Relaxed structures: TiAl

In TiAl, one Ti atom in 18 was replaced by Mg, V or Nb. All runs used one cell of 36 atoms, in which the atoms and the lattice relaxed.

TiAl (C2/m), relaxed in r2SCAN:
{"group": "C2/m", "cell": {"a": 10.062, "b": 2.948, "c": 4.759, "beta": 114.15}, "sites": [["Al", "4i", 0.127, 0, 0.4425], ["Ti", "4i", 0.1235, 0.5, 0.9282]]}

Mg substituting for Ti in TiAl (C2/m), 1 in 18, relaxed in r2SCAN:
36
Lattice="0 8.872 0 8.5817 0 3.4054 6.5087 4.436 -5.0798" pbc="T T T"
Al 7.156 4.436 -3.218
Al 7.132 7.419 -3.213
Al 7.132 10.325 -3.213
Al 9.429 5.929 -2.966
Al 9.44 8.872 -2.994
Al 9.429 11.815 -2.966
Al 4.423 4.436 -2.415
Al 4.391 7.386 -2.435
Al 4.391 10.358 -2.435
Ti 11.405 7.417 -1.584
Ti 11.405 10.327 -1.584
Mg 11.449 4.436 -1.541
Ti 13.803 5.949 -1.197
Ti 13.739 8.872 -1.218
Ti 13.803 11.795 -1.197
Ti 6.376 2.961 -1.036
Ti 6.376 5.911 -1.036
Ti 6.359 8.872 -0.988
Ti 8.694 7.404 -0.654
Ti 8.694 10.34 -0.654
Ti 8.677 4.436 -0.642
Ti 1.342 1.475 -0.455
Ti 1.367 4.436 -0.49
Ti 1.342 7.398 -0.455
Ti 3.694 2.937 -0.093
Ti 3.694 5.935 -0.093
Ti 3.647 8.872 -0.129
Al 10.664 8.872 0.742
Al 10.662 2.925 0.751
Al 10.662 5.947 0.751
Al 5.663 1.486 1.291
Al 5.662 4.436 1.282
Al 5.663 7.386 1.291
Al 7.955 2.949 1.55
Al 7.955 5.923 1.55
Al 7.951 8.872 1.557

Mg substituting for Ti in TiAl (C2/m), 1 in 18, relaxed in PBEsol:
36
Lattice="0 8.8056 0 8.5375 0 3.3813 6.4918 4.4028 -5.0858" pbc="T T T"
Al 7.118 4.403 -3.218
Al 7.099 7.363 -3.213
Al 7.099 10.249 -3.213
Al 9.407 5.88 -2.993
Al 9.416 8.806 -3.02
Al 9.407 11.731 -2.993
Al 4.388 7.332 -2.452
Al 4.388 10.28 -2.452
Al 4.423 4.403 -2.431
Ti 11.359 7.365 -1.593
Ti 11.359 10.246 -1.593
Mg 11.408 4.403 -1.542
Ti 13.684 8.806 -1.261
Ti 13.757 5.914 -1.239
Ti 13.757 11.698 -1.239
Ti 6.348 2.938 -1.035
Ti 6.348 5.868 -1.035
Ti 6.331 8.806 -0.987
Ti 8.638 4.403 -0.674
Ti 8.658 7.347 -0.686
Ti 8.658 10.264 -0.686
Ti 1.358 4.403 -0.474
Ti 1.335 1.461 -0.442
Ti 1.335 7.345 -0.442
Ti 3.635 8.806 -0.157
Ti 3.678 2.914 -0.116
Ti 3.678 5.891 -0.116
Al 10.601 2.902 0.741
Al 10.601 5.904 0.741
Al 10.603 8.806 0.726
Al 5.626 1.478 1.283
Al 5.623 4.403 1.274
Al 5.626 7.328 1.283
Al 7.929 2.929 1.521
Al 7.929 5.877 1.521
Al 7.92 8.806 1.528

V substituting for Ti in TiAl (C2/m), 1 in 18, relaxed in r2SCAN:
36
Lattice="0 8.8141 0 8.5172 0 3.4261 6.4463 4.407 -5.0741" pbc="T T T"
Al 7.069 4.407 -3.211
Al 7.065 7.339 -3.217
Al 7.065 10.289 -3.217
Al 9.372 5.865 -2.95
Al 9.354 8.814 -2.963
Al 9.372 11.763 -2.95
Al 4.363 4.407 -2.402
Al 4.371 7.346 -2.412
Al 4.371 10.282 -2.412
Ti 11.3 7.327 -1.554
Ti 11.3 10.301 -1.554
V 11.298 4.407 -1.537
Ti 13.598 5.851 -1.189
Ti 13.618 8.814 -1.195
Ti 13.598 11.777 -1.189
Ti 6.327 2.936 -1.001
Ti 6.327 5.878 -1.001
Ti 6.325 8.814 -1.009
Ti 8.668 4.407 -0.653
Ti 8.644 7.348 -0.646
Ti 8.644 10.28 -0.646
Ti 1.339 1.469 -0.466
Ti 1.339 4.407 -0.461
Ti 1.339 7.345 -0.466
Ti 3.655 2.93 -0.088
Ti 3.655 5.884 -0.088
Ti 3.645 8.814 -0.095
Al 10.608 2.956 0.745
Al 10.608 5.858 0.745
Al 10.607 8.814 0.754
Al 5.598 1.433 1.341
Al 5.6 4.407 1.328
Al 5.598 7.381 1.341
Al 7.919 8.814 1.541
Al 7.891 2.936 1.557
Al 7.891 5.878 1.557

V substituting for Ti in TiAl (C2/m), 1 in 18, relaxed in PBEsol:
36
Lattice="0 8.7601 0 8.4683 0 3.4038 6.4205 4.3801 -5.0689" pbc="T T T"
Al 7.026 4.38 -3.205
Al 7.023 7.294 -3.213
Al 7.023 10.226 -3.213
Al 9.336 5.829 -2.962
Al 9.319 8.76 -2.976
Al 9.336 11.691 -2.962
Al 4.352 4.38 -2.407
Al 4.362 7.301 -2.418
Al 4.362 10.219 -2.418
Ti 11.241 7.284 -1.555
Ti 11.241 10.236 -1.555
V 11.244 4.38 -1.537
Ti 13.527 5.814 -1.218
Ti 13.552 8.76 -1.223
Ti 13.527 11.706 -1.218
Ti 6.295 2.918 -0.996
Ti 6.295 5.842 -0.996
Ti 6.294 8.76 -1.004
Ti 8.627 4.38 -0.673
Ti 8.601 7.303 -0.669
Ti 8.601 10.217 -0.669
Ti 1.332 1.46 -0.454
Ti 1.333 4.38 -0.451
Ti 1.332 7.3 -0.454
Ti 3.639 2.911 -0.105
Ti 3.639 5.85 -0.105
Ti 3.628 8.76 -0.112
Al 10.543 2.936 0.734
Al 10.543 5.825 0.734
Al 10.543 8.76 0.744
Al 5.56 1.427 1.334
Al 5.561 4.38 1.322
Al 5.56 7.333 1.334
Al 7.859 2.918 1.535
Al 7.859 5.842 1.535
Al 7.884 8.76 1.521

Nb substituting for Ti in TiAl (C2/m), 1 in 18, relaxed in r2SCAN:
36
Lattice="0 8.8508 0 8.5466 0 3.4332 6.4684 4.4254 -5.0845" pbc="T T T"
Al 7.094 4.425 -3.221
Al 7.091 7.382 -3.211
Al 7.091 10.319 -3.211
Al 9.377 5.925 -2.974
Al 9.392 8.851 -2.97
Al 9.377 11.777 -2.974
Al 4.376 4.425 -2.423
Al 4.385 7.384 -2.413
Al 4.385 10.318 -2.413
Nb 11.319 4.425 -1.568
Ti 11.355 7.383 -1.557
Ti 11.355 10.318 -1.557
Ti 13.684 5.906 -1.187
Ti 13.674 8.851 -1.192
Ti 13.684 11.796 -1.187
Ti 6.347 2.952 -1.015
Ti 6.347 5.899 -1.015
Ti 6.343 8.851 -1.01
Ti 8.664 4.425 -0.651
Ti 8.673 7.378 -0.639
Ti 8.673 10.324 -0.639
Ti 1.343 1.477 -0.458
Ti 1.343 7.373 -0.458
Ti 1.34 4.425 -0.449
Ti 3.663 2.954 -0.101
Ti 3.663 5.896 -0.101
Ti 3.666 8.851 -0.066
Al 10.629 2.95 0.775
Al 10.629 5.901 0.775
Al 10.636 8.851 0.771
Al 5.632 1.489 1.307
Al 5.628 4.425 1.314
Al 5.632 7.362 1.307
Al 7.927 2.955 1.564
Al 7.927 5.896 1.564
Al 7.931 8.851 1.56

Nb substituting for Ti in TiAl (C2/m), 1 in 18, relaxed in PBEsol:
36
Lattice="0 8.7922 0 8.4974 0 3.4109 6.4428 4.3961 -5.0808" pbc="T T T"
Al 7.051 4.396 -3.217
Al 7.049 7.332 -3.207
Al 7.049 10.253 -3.207
Al 9.343 5.885 -2.987
Al 9.357 8.792 -2.982
Al 9.343 11.699 -2.987
Al 4.367 4.396 -2.43
Al 4.376 7.333 -2.42
Al 4.376 10.251 -2.42
Nb 11.263 4.396 -1.567
Ti 11.297 7.333 -1.559
Ti 11.297 10.251 -1.559
Ti 13.616 5.866 -1.22
Ti 13.606 8.792 -1.221
Ti 13.616 11.719 -1.22
Ti 6.314 2.933 -1.009
Ti 6.314 5.86 -1.009
Ti 6.312 8.792 -1.005
Ti 8.621 4.396 -0.673
Ti 8.63 7.328 -0.663
Ti 8.63 10.256 -0.663
Ti 1.336 1.467 -0.447
Ti 1.332 4.396 -0.437
Ti 1.336 7.325 -0.447
Ti 3.645 2.935 -0.118
Ti 3.645 5.857 -0.118
Ti 3.648 8.792 -0.084
Al 10.563 2.93 0.764
Al 10.563 5.862 0.764
Al 10.571 8.792 0.758
Al 5.591 1.478 1.301
Al 5.587 4.396 1.309
Al 5.591 7.314 1.301
Al 7.893 2.935 1.542
Al 7.893 5.857 1.542
Al 7.899 8.792 1.537
